Relaxed structures: Na2TlNbO4

One point defect at a time was put into Na2TlNbO4: O vacancy; Ne interstitial. The perfect cell has 32 atoms. Its lattice was held, and the atoms relaxed.

Na2TlNbO4 (I-42m), relaxed in r2SCAN (VASP):
{"group": "I-42m", "cell": {"a": 5.883, "c": 7.6}, "sites": [["Na", "4d", 0, 0.5, 0.25], ["Nb", "2b", 0, 0, 0.5], ["O", "8i", 0.1833, 0.1833, 0.6397], ["Tl", "2a", 0, 0, 0]]}

A neutral O vacancy in Na2TlNbO4 (I-42m), 32-atom cell, relaxed in r2SCAN (VASP):
31
Lattice="5.8834 -5.8834 0 -5.8834 -5.8834 0 0 5.8834 -7.6003" pbc="T T T"
Tl 0.011 -5.873 -7.555
Tl -0.024 -0.024 -7.504
O -1.931 -4.086 -6.56
O 1.769 -1.958 -6.561
O -4.086 -1.931 -6.56
O -1.958 1.769 -6.561
Na -0.108 -2.954 -5.683
Na -2.954 -0.108 -5.683
Na 2.927 -0.089 -5.68
Na -0.089 2.927 -5.68
O -0.884 -6.767 -5.06
O -0.988 -0.988 -4.979
O 1.144 1.144 -4.78
Tl 2.695 -3.188 -3.765
Tl -2.997 -2.997 -3.798
Nb 0.024 0.024 -3.798
Nb 0.011 -5.872 -3.741
O 1.133 -6.949 -2.765
O -1.066 -4.75 -2.765
O 4.788 -4.817 -2.75
O 1.067 -1.096 -2.75
Na -0.032 -8.801 -1.924
Na -2.917 -5.915 -1.924
Na 2.973 -5.898 -1.834
Na -0.014 -2.91 -1.834
O -3.907 -3.907 -1.283
O 1.978 -3.905 -1.249
O -1.756 -7.639 -0.852
O -1.773 -1.773 -0.847
Nb -2.93 -8.814 -0.008
Nb -2.95 -2.95 -0.015

A neutral O vacancy in Na2TlNbO4 (I-42m), 32-atom cell, relaxed in PBEsol (VASP):
31
Lattice="5.8851 -5.8851 0 -5.8851 -5.8851 0 0 5.8851 -7.5431" pbc="T T T"
Tl 0.012 -5.874 -7.507
Tl -0.052 -0.052 -7.408
O -1.92 -4.08 -6.504
O 1.77 -1.953 -6.504
O -4.08 -1.92 -6.504
O -1.953 1.77 -6.504
Na 2.927 -0.08 -5.652
Na -0.08 2.927 -5.652
Na -0.085 -2.98 -5.603
Na -2.98 -0.085 -5.603
O -0.915 -6.8 -5.016
O -0.984 -0.984 -4.965
O 1.149 1.149 -4.745
Tl -3.005 -3.005 -3.775
Nb 0.025 0.025 -3.777
Nb 0.002 -5.883 -3.737
Tl 2.715 -3.17 -3.711
O 1.145 -6.947 -2.779
O -1.062 -4.74 -2.779
O 4.785 -4.818 -2.738
O 1.067 -1.1 -2.738
Na -0.031 -8.798 -1.916
Na -2.913 -5.916 -1.916
Na 2.968 -5.899 -1.818
Na -0.014 -2.917 -1.818
O -3.917 -3.917 -1.264
O 1.989 -3.896 -1.239
O -1.75 -7.635 -0.85
O -1.782 -1.782 -0.844
Nb -2.921 -8.806 -0.001
Nb -2.955 -2.955 -0.006

A neutral Ne interstitial in Na2TlNbO4 (I-42m), 32-atom cell, relaxed in r2SCAN (VASP):
33
Lattice="5.8834 -5.8834 0 -5.8834 -5.8834 0 0 5.8834 -7.6003" pbc="T T T"
Nb -2.916 2.94 -7.595
O -4.045 -1.859 -6.595
O -1.79 1.862 -6.578
O -1.883 -4.01 -6.506
O 1.936 -1.86 -6.507
Na 0.027 -2.939 -5.968
Na -2.917 -0.004 -5.72
Na 2.965 0.009 -5.681
Na 0.029 2.946 -5.674
O 1.007 -4.956 -5.004
O -0.955 -0.93 -4.999
O 4.742 -1.174 -4.764
O 1.19 1.181 -4.754
Nb 0.025 -5.974 -3.802
Tl -2.932 -2.942 -3.8
Ne 0.038 -2.942 -3.8
Tl 2.998 -2.942 -3.8
Nb 0.025 0.09 -3.798
O 1.19 -7.065 -2.846
O 4.742 -4.709 -2.837
O -0.955 -4.953 -2.601
O 1.007 -0.927 -2.597
Na 0.029 -8.829 -1.927
Na -2.917 -5.879 -1.88
Na 2.965 -5.893 -1.919
Na 0.027 -2.945 -1.632
O 1.936 -4.024 -1.093
O -1.883 -1.873 -1.095
O -1.79 -7.745 -1.022
O -4.045 -4.025 -1.005
Nb -2.916 -8.824 -0.005
Tl -5.831 -5.883 0
Tl -0.004 -5.883 0

A neutral Ne interstitial in Na2TlNbO4 (I-42m), 32-atom cell, relaxed in PBEsol (VASP):
33
Lattice="5.8851 -5.8851 0 -5.8851 -5.8851 0 0 5.8851 -7.5431" pbc="T T T"
Nb -2.919 2.93 -7.541
O -4.059 -1.842 -6.555
O 1.941 -1.868 -6.457
O -1.778 1.855 -6.536
O -1.9 -4.001 -6.44
Na 0.025 -2.942 -5.959
Na -2.917 0.001 -5.659
Na 2.968 0.002 -5.653
Na 0.033 2.943 -5.62
O 0.987 -4.967 -4.993
O -0.943 -0.927 -4.977
O 4.731 -1.189 -4.707
O 1.205 1.183 -4.704
Nb 0.025 -5.98 -3.775
Tl -2.929 -2.943 -3.772
Ne 0.053 -2.943 -3.772
Tl 3.01 -2.943 -3.772
Nb 0.025 0.095 -3.768
O 1.205 -7.068 -2.839
O 4.731 -4.696 -2.836
O -0.943 -4.959 -2.566
O 0.987 -0.918 -2.55
Na 0.033 -8.828 -1.923
Na -2.917 -5.886 -1.884
Na 2.968 -5.887 -1.89
Na 0.025 -2.943 -1.584
O 1.941 -4.017 -1.086
O -1.9 -1.884 -1.103
O -1.778 -7.74 -1.007
O -4.059 -4.044 -0.988
Nb -2.919 -8.815 -0.002
Tl -5.808 -5.885 0
Tl -0.025 -5.885 0
